Relaxed structures: TiFeH

In TiFeH, a fraction x of the Ti atoms was replaced by Zr. Every composition used one cell of 12 atoms with 4 of these sites, and the atoms and the lattice relaxed.

TiFeH (Pmma), relaxed in r2SCAN (our DFT code) (doubtful: the cells may be in different spin or electronic states, so their differences needn't come from the stated change):
{"group": "Pmma", "cell": {"a": 4.225, "b": 2.888, "c": 4.544}, "sites": [["Fe", "2f", 0.25, 0.5, 0.6971], ["H", "2b", 0, 0.5, 0], ["Ti", "2e", 0.25, 0, 0.253]]}

TiFeH (Pmma), relaxed in PBEsol (our DFT code):
{"group": "Pmma", "cell": {"a": 4.215, "b": 2.869, "c": 4.504}, "sites": [["Fe", "2f", 0.25, 0.5, 0.6974], ["H", "2b", 0, 0.5, 0], ["Ti", "2e", 0.25, 0, 0.2512]]}

TiFeH (Pmma), relaxed in SOGGA11 (VASP):
{"group": "Pmma", "cell": {"a": 4.347, "b": 2.956, "c": 4.6}, "sites": [["Fe", "2f", 0.25, 0.5, 0.7011], ["H", "2b", 0, 0.5, 0], ["Ti", "2e", 0.25, 0, 0.2519]]}

TiFeH (Pmma), relaxed in r2SCAN+rVV10 (our DFT code) (doubtful: the cells may be in different spin or electronic states, so their differences needn't come from the stated change):
{"group": "Pmma", "cell": {"a": 4.216, "b": 2.88, "c": 4.533}, "sites": [["Fe", "2f", 0.25, 0.5, 0.6971], ["H", "2b", 0, 0.5, 0], ["Ti", "2e", 0.25, 0, 0.2525]]}

TiFeH (Pmma), relaxed in HSE06 (our DFT code) (doubtful: the cells may be in different spin or electronic states, so their differences needn't come from the stated change):
{"group": "Pmma", "cell": {"a": 4.182, "b": 2.887, "c": 4.555}, "sites": [["Fe", "2f", 0.25, 0.5, 0.696], ["H", "2b", 0, 0.5, 0], ["Ti", "2e", 0.25, 0, 0.2563]]}

ZrTi3Fe4H4 (Fmm2), relaxed in PBEsol (our DFT code):
{"group": "Fmm2", "cell": {"a": 5.863, "b": 8.558, "c": 9.145}, "sites": [["Fe", "8b", 0.25, 0.25, 0.0292], ["Fe", "8d", 0.2466, 0, 0.2276], ["H", "16e", 0.2368, 0.1283, 0.8732], ["Ti", "4a", 0, 0, 0.0037], ["Ti", "8c", 0, 0.2491, 0.7471], ["Zr", "4a", 0, 0, 0.4956]]}

ZrTi3Fe4H4 (Fmm2), relaxed in SOGGA11 (VASP):
{"group": "Fmm2", "cell": {"a": 6.02, "b": 8.797, "c": 9.331}, "sites": [["Fe", "8b", 0.25, 0.25, 0.0265], ["Fe", "8d", 0.2476, 0, 0.2282], ["H", "16e", 0.2401, 0.1272, 0.8736], ["Ti", "4a", 0, 0, 0.0036], ["Ti", "8c", 0, 0.2487, 0.7474], ["Zr", "4a", 0, 0, 0.4979]]}

ZrTi3Fe4H4 (Fmm2), relaxed in r2SCAN+rVV10 (our DFT code) (doubtful: the cells may be in different spin or electronic states, so their differences needn't come from the stated change):
{"group": "Fmm2", "cell": {"a": 5.884, "b": 8.561, "c": 9.216}, "sites": [["Fe", "8b", 0.25, 0.25, 0.0297], ["Fe", "8d", 0.247, 0, 0.2272], ["H", "16e", 0.2383, 0.1279, 0.873], ["Ti", "4a", 0, 0, 0.0046], ["Ti", "8c", 0, 0.2488, 0.7468], ["Zr", "4a", 0, 0, 0.4962]]}

ZrTi3Fe4H4 (Fmm2), relaxed in HSE06 (our DFT code) (doubtful: the cells may be in different spin or electronic states, so their differences needn't come from the stated change):
{"group": "Fmm2", "cell": {"a": 5.897, "b": 8.504, "c": 9.263}, "sites": [["Fe", "8b", 0.25, 0.25, 0.0317], ["Fe", "8d", 0.2476, 0, 0.2274], ["H", "16e", 0.2402, 0.128, 0.8725], ["Ti", "4a", 0, 0, 0.0061], ["Ti", "8c", 0, 0.2483, 0.7445], ["Zr", "4a", 0, 0, 0.4968]]}

ZrTiFe2H2 (C2/m), relaxed in PBEsol (our DFT code):
{"group": "C2/m", "cell": {"a": 8.676, "b": 5.984, "c": 6.346, "beta": 133.05}, "sites": [["Fe", "8j", 0.0245, 0.2455, 0.2992], ["H", "4e", 0.25, 0.25, 0], ["H", "4g", 0, 0.2706, 0], ["Ti", "4i", 0.2449, 0, 0.7375], ["Zr", "4i", 0.2488, 0, 0.245]]}

ZrTiFe2H2 (C2/m), relaxed in SOGGA11 (VASP):
{"group": "C2/m", "cell": {"a": 8.899, "b": 6.122, "c": 6.491, "beta": 133.23}, "sites": [["Fe", "8j", 0.0235, 0.2471, 0.2971], ["H", "4e", 0.25, 0.25, 0], ["H", "4g", 0, 0.2657, 0], ["Ti", "4i", 0.2459, 0, 0.7388], ["Zr", "4i", 0.2494, 0.5, 0.7514]]}

ZrTiFe2H2 (C2/m), relaxed in r2SCAN+rVV10 (our DFT code) (doubtful: the cells may be in different spin or electronic states, so their differences needn't come from the stated change):
{"group": "C2/m", "cell": {"a": 8.685, "b": 6.003, "c": 6.379, "beta": 132.83}, "sites": [["Fe", "8j", 0.0252, 0.246, 0.3006], ["H", "4e", 0.25, 0.25, 0], ["H", "4g", 0, 0.2684, 0], ["Ti", "4i", 0.2447, 0, 0.7365], ["Zr", "4i", 0.2493, 0, 0.2455]]}

ZrTiFe2H2 (C2/m), relaxed in HSE06 (our DFT code) (doubtful: the cells may be in different spin or electronic states, so their differences needn't come from the stated change):
{"group": "C2/m", "cell": {"a": 8.633, "b": 6.015, "c": 6.377, "beta": 132.52}, "sites": [["Fe", "8j", 0.0263, 0.2467, 0.3023], ["H", "4e", 0.25, 0.25, 0], ["H", "4g", 0, 0.2653, 0], ["Ti", "4i", 0.2435, 0, 0.7333], ["Zr", "4i", 0.2491, 0.5, 0.7522]]}

Zr3TiFe4H4 (Fmm2), spin-polarized, relaxed in PBEsol (our DFT code):
{"group": "Fmm2", "cell": {"a": 6.28, "b": 8.942, "c": 9.13}, "sites": [["Fe", "8b", 0.25, 0.25, 0.4849], ["Fe", "8d", 0.2434, 0, 0.7717], ["H", "16e", 0.2374, 0.1204, 0.1227], ["Ti", "4a", 0, 0, 0.9919], ["Zr", "4a", 0, 0, 0.4999], ["Zr", "8c", 0, 0.2488, 0.252]]}

Zr3TiFe4H4 (Fmm2), spin-polarized, relaxed in SOGGA11 (VASP):
{"group": "Fmm2", "cell": {"a": 6.41, "b": 9.151, "c": 9.318}, "sites": [["Fe", "8b", 0.25, 0.25, 0.4841], ["Fe", "8d", 0.2458, 0, 0.7703], ["H", "16e", 0.2408, 0.1224, 0.1237], ["Ti", "4a", 0, 0, 0.9919], ["Zr", "4a", 0, 0, 0.4979], ["Zr", "8c", 0, 0.249, 0.2534]]}

Zr3TiFe4H4 (Fmm2), spin-polarized, relaxed in r2SCAN+rVV10 (our DFT code) (doubtful):
{"group": "Fmm2", "cell": {"a": 6.363, "b": 9.132, "c": 9.221}, "sites": [["Fe", "8b", 0.25, 0.25, 0.4861], ["Fe", "8d", 0.2432, 0, 0.7699], ["H", "16e", 0.2397, 0.1215, 0.1234], ["Ti", "4a", 0, 0, 0.991], ["Zr", "4a", 0, 0, 0.4999], ["Zr", "8c", 0, 0.2484, 0.2518]]}

ZrFeH (Pmma), spin-polarized, relaxed in SOGGA11 (VASP):
{"group": "Pmma", "cell": {"a": 4.633, "b": 3.257, "c": 4.704}, "sites": [["Fe", "2f", 0.25, 0.5, 0.7163], ["H", "2b", 0, 0.5, 0], ["Zr", "2e", 0.25, 0, 0.2589]]}

ZrFeH (Pmma), spin-polarized, relaxed in r2SCAN+rVV10 (our DFT code) (doubtful: the cells may be in different spin or electronic states, so their differences needn't come from the stated change):
{"group": "Pmma", "cell": {"a": 4.619, "b": 3.233, "c": 4.663}, "sites": [["Fe", "2f", 0.25, 0.5, 0.72], ["H", "2b", 0, 0.5, 0], ["Zr", "2e", 0.25, 0, 0.256]]}

ZrFeH (Pmma), spin-polarized, relaxed in HSE06 (our DFT code) (doubtful):
{"group": "Pmma", "cell": {"a": 4.885, "b": 3.249, "c": 4.652}, "sites": [["Fe", "2f", 0.25, 0.5, 0.2821], ["H", "2b", 0, 0.5, 0], ["Zr", "2e", 0.25, 0, 0.752]]}
